Tetragonal LaTaN2Se from first principles

This crystal was modelled from LaTaN2S (P4mm) by replacing S by Se.

The geometry is from r2SCAN (VASP, 520 eV cutoff) under symmetry constraints. Single-point runs followed with the hybrid HSE06 (VASP).

Computing times, on virtual CPUs of a shared Intel Xeon server
Method | k-points | One run
r2SCAN (VASP) | 6×6×4 | not given
MS2 (GPAW) | 6×6×4 | 6.2 min on 2 CPUs
SCAN+rVV10 (VASP) | 6×6×4 | not given
HSE06 (VASP) | 4×4×3 | not given
Hartree-Fock (VASP) | 4×4×3 | not given
One run is the wall time to compute the 5-atom cell from scratch, at fixed geometry with those k-points, plus any analysis of its bands, orbitals and charges, which differs between methods.

For the thermal conductivity, force constants were fitted to randomly displaced supercells, with k-meshes of their own, for the phonons' Boltzmann equation with three-phonon, four-phonon and isotope scattering. The crystal is perfect, ordered and at its 0 K volume, and conduction and scattering by electrons are left out. With r2SCAN or PBEsol, half of about 90 measured crystals came within a fifth and nine in ten within a factor of 2, not counting the softest and most anharmonic, for which no value is given. Where no program gave Born charges under r2SCAN, PBEsol's were used, which in eleven tests changed a value by up to 4%. A learned potential lacks long-range dipole forces, and is typically 10 to 25% from DFT.

data_LaTaN2Se
_symmetry_space_group_name_H-M 'P4mm'
_symmetry_Int_Tables_number 99
_cell_length_a 3.958
_cell_length_b 3.958
_cell_length_c 6.068
_cell_angle_alpha 90
_cell_angle_beta 90
_cell_angle_gamma 90
loop_
_atom_site_label
_atom_site_fract_x
_atom_site_fract_y
_atom_site_fract_z
N1 0 0.5 0.2453
Se1 0.5 0.5 0.7475
La1 0 0 0.0111
Ta1 0.5 0.5 0.3381

Property | Method and value
Band gap (eV) | r2SCAN gives 0.89, HSE06 gives 1.33
Formation energy (eV/atom) | r2SCAN gives −1.640
Volume per atom (Å³) | r2SCAN gives 19.01
Mean lattice thermal conductivity at 300 K (W/(m K)) | r2SCAN gives 10.7

In r2SCAN the gap is indirect; the valence edge is mainly N p and Se p; the conduction edge is mainly Ta d. Hartree-Fock typically makes a semiconductor's gap 5.9 eV too wide. Hartree-Fock in the program VASP disagrees on the band gap, giving 7.30 eV. Local-orbital PBEsol in the program PySCF disagrees on the band gap, giving 0.53 eV.

At 0 K, r2SCAN finds no imaginary vibration at the zone centre.